Relaxed structures: MgZnO2

Films of MgZnO2 with (010) faces were cut to different thicknesses. Each has the bulk's composition, and bare surfaces. Indices refer to the conventional cell of the ordered crystal (C2/m). On the cubic axes of the simpler crystal in which Mg and Zn aren't told apart, (010) is of the type {110}. The in-plane lattice was held at the bulk's, and all atoms relaxed.

The (010) surface of MgZnO2 (C2/m), 4.5 Å film, relaxed in r2SCAN:
24
Lattice="5.1825 -0.0013 0 -1.7309 9.7912 0 0 0 16.0032" pbc="T T F"
O 2.591 -0.001 6.537
O 0.989 2.515 6.541
O 2.463 7.275 6.541
Mg 4.277 1.215 6.615
Zn 2.618 3.701 6.571
O -0.865 4.896 6.575
Zn 0.834 6.089 6.571
Mg -0.826 8.575 6.615
O 0 0 8.002
Zn 1.761 1.263 8.002
O 3.601 2.458 8.002
Mg 0.062 3.689 8.002
O 1.726 4.895 8.002
Mg 3.39 6.101 8.002
O -0.149 7.332 8.002
Zn 1.691 8.527 8.002
Mg 4.277 1.215 9.388
Zn 2.618 3.701 9.432
O -0.865 4.896 9.428
Zn 0.834 6.089 9.432
Mg -0.826 8.575 9.388
O 2.591 -0.001 9.466
O 0.989 2.515 9.462
O 2.463 7.275 9.462

The (010) surface of MgZnO2 (C2/m), 4.5 Å film, relaxed in r2SCAN+D3(BJ):
24
Lattice="5.1605 -0.0011 0 -1.7232 9.749 0 0 0 16.0032" pbc="T T F"
O 2.58 -0.001 6.531
O 0.972 2.499 6.538
O 2.465 7.249 6.538
Mg 4.27 1.218 6.612
Zn 2.602 3.682 6.567
O -0.862 4.875 6.571
Zn 0.836 6.066 6.567
Mg -0.833 8.53 6.612
O 0 0 8.002
Zn 1.756 1.251 8.002
O 3.578 2.45 8.002
Mg 0.058 3.674 8.002
O 1.719 4.874 8.002
Mg 3.379 6.074 8.002
O -0.14 7.298 8.002
Zn 1.682 8.497 8.002
Mg 4.27 1.218 9.391
Zn 2.602 3.682 9.436
O -0.862 4.875 9.433
Zn 0.836 6.066 9.436
Mg -0.833 8.53 9.391
O 2.58 -0.001 9.473
O 0.972 2.499 9.465
O 2.465 7.249 9.465

The (010) surface of MgZnO2 (C2/m), 6.0 Å film, relaxed in r2SCAN:
32
Lattice="5.1825 -0.0013 0 -1.7309 9.7912 0 0 0 17.5048" pbc="T T F"
O 2.591 -0.001 6.407
Mg 4.323 1.265 6.588
O 0.925 2.542 6.554
O 2.526 7.248 6.554
Mg -0.871 8.524 6.588
Zn 2.603 3.719 6.707
O -0.865 4.896 6.67
Zn 0.849 6.071 6.707
Zn 1.76 1.221 7.764
Zn 1.692 8.569 7.764
O 0 0 7.85
O 3.531 2.427 7.953
Mg 0.028 3.674 7.975
Mg 3.423 6.116 7.975
O -0.08 7.363 7.953
O 1.726 4.895 8.105
O 2.591 -0.001 9.4
Mg 4.289 1.22 9.53
Mg -0.837 8.57 9.53
O 0.786 2.468 9.552
O 2.666 7.322 9.552
Zn 2.557 3.673 9.741
O -0.865 4.896 9.655
Zn 0.895 6.117 9.741
O 0 0 10.835
Zn 1.714 1.176 10.798
Zn 1.738 8.614 10.798
Mg -0.006 3.629 10.917
Mg 3.458 6.161 10.917
O 3.392 2.352 10.951
O 0.06 7.438 10.951
O 1.726 4.895 11.098

The (010) surface of MgZnO2 (C2/m), 6.0 Å film, relaxed in r2SCAN+D3(BJ):
32
Lattice="5.1605 -0.0011 0 -1.7232 9.749 0 0 0 17.5048" pbc="T T F"
O 2.58 -0.001 6.413
O 0.917 2.528 6.55
O 2.52 7.219 6.55
Mg 4.303 1.26 6.592
Mg -0.865 8.488 6.592
Zn 2.59 3.702 6.695
O -0.862 4.875 6.66
Zn 0.847 6.046 6.695
Zn 1.75 1.219 7.777
Zn 1.687 8.529 7.777
O 0 0 7.863
O 3.513 2.42 7.96
Mg 0.027 3.661 7.975
Mg 3.411 6.087 7.975
O -0.076 7.328 7.96
O 1.719 4.874 8.099
O 2.58 -0.001 9.405
Mg 4.272 1.213 9.529
O 0.786 2.454 9.545
O 2.651 7.294 9.545
Mg -0.835 8.535 9.529
O -0.862 4.875 9.642
Zn 2.549 3.655 9.727
Zn 0.889 6.093 9.727
O 0 0 10.845
Zn 1.709 1.171 10.809
Zn 1.728 8.577 10.809
Mg -0.004 3.614 10.913
Mg 3.441 6.134 10.913
O 3.382 2.345 10.955
O 0.056 7.403 10.955
O 1.719 4.874 11.092

The (010) surface of MgZnO2 (C2/m), 7.5 Å film, relaxed in r2SCAN:
40
Lattice="5.1825 -0.0013 0 -1.7309 9.7912 0 0 0 19.0064" pbc="T T F"
O 2.591 -0.001 6.52
Mg 4.3 1.232 6.634
O 0.941 2.508 6.553
Zn 2.6 3.696 6.616
O -0.865 4.896 6.593
Zn 0.852 6.094 6.616
O 2.511 7.282 6.553
Mg -0.848 8.558 6.634
Zn 1.75 1.241 7.907
Zn 1.702 8.549 7.907
O 0 0 7.954
O 3.547 2.445 7.988
Mg 0.033 3.69 7.96
O 1.726 4.895 8.012
Mg 3.418 6.1 7.96
O -0.096 7.345 7.988
O 2.591 -0.001 9.503
Mg 4.326 1.201 9.503
O 0.866 2.462 9.503
Zn 2.608 3.635 9.503
O -0.865 4.896 9.503
Zn 0.844 6.155 9.503
O 2.586 7.328 9.503
Mg -0.875 8.589 9.503
O 3.547 2.445 11.019
Mg 0.033 3.69 11.046
O 1.726 4.895 10.994
Mg 3.418 6.1 11.046
O -0.096 7.345 11.019
O 0 0 11.052
Zn 1.75 1.241 11.099
Zn 1.702 8.549 11.099
Mg 4.3 1.232 12.372
Zn 2.6 3.696 12.39
O -0.865 4.896 12.413
Zn 0.852 6.094 12.39
Mg -0.848 8.558 12.372
O 2.591 -0.001 12.487
O 0.941 2.508 12.454
O 2.511 7.282 12.454

The (010) surface of MgZnO2 (C2/m), 7.5 Å film, relaxed in r2SCAN+D3(BJ):
40
Lattice="5.1605 -0.0011 0 -1.7232 9.749 0 0 0 19.0064" pbc="T T F"
O 2.58 -0.001 6.516
Mg 4.286 1.231 6.634
O 0.932 2.496 6.552
Zn 2.588 3.68 6.614
O -0.862 4.875 6.593
Zn 0.849 6.068 6.614
O 2.506 7.252 6.552
Mg -0.849 8.517 6.634
Zn 1.743 1.234 7.911
Zn 1.694 8.514 7.911
O 0 0 7.959
O 3.53 2.435 7.991
Mg 0.033 3.674 7.966
O 1.719 4.874 8.015
Mg 3.405 6.074 7.966
O -0.093 7.313 7.991
O 2.58 -0.001 9.503
Mg 4.308 1.196 9.503
O 0.859 2.451 9.503
Zn 2.596 3.618 9.503
O -0.862 4.875 9.503
Zn 0.841 6.13 9.503
O 2.578 7.297 9.503
Mg -0.871 8.552 9.503
O 0 0 11.047
O 3.53 2.435 11.015
Mg 0.033 3.674 11.041
O 1.719 4.874 10.991
Mg 3.405 6.074 11.041
O -0.093 7.313 11.015
Zn 1.743 1.234 11.095
Zn 1.694 8.514 11.095
Mg 4.286 1.231 12.373
Zn 2.588 3.68 12.392
O -0.862 4.875 12.413
Zn 0.849 6.068 12.392
Mg -0.849 8.517 12.373
O 2.58 -0.001 12.49
O 0.932 2.496 12.455
O 2.506 7.252 12.455
